Relaxed structures: HgS

In HgS, every Hg atom was replaced by Mg or Cd. Each began in the structure of HgS, and the atoms and the lattice relaxed within its symmetry.

CdS (P63mc), held on the lattice of HgS, relaxed in PBE (VASP):
{"group": "P6_3mc", "cell": {"a": 4.246, "c": 6.931}, "sites": [["Cd", "2b", "1/3", "2/3", 0.9995], ["S", "2b", "1/3", "2/3", 0.3755]]}
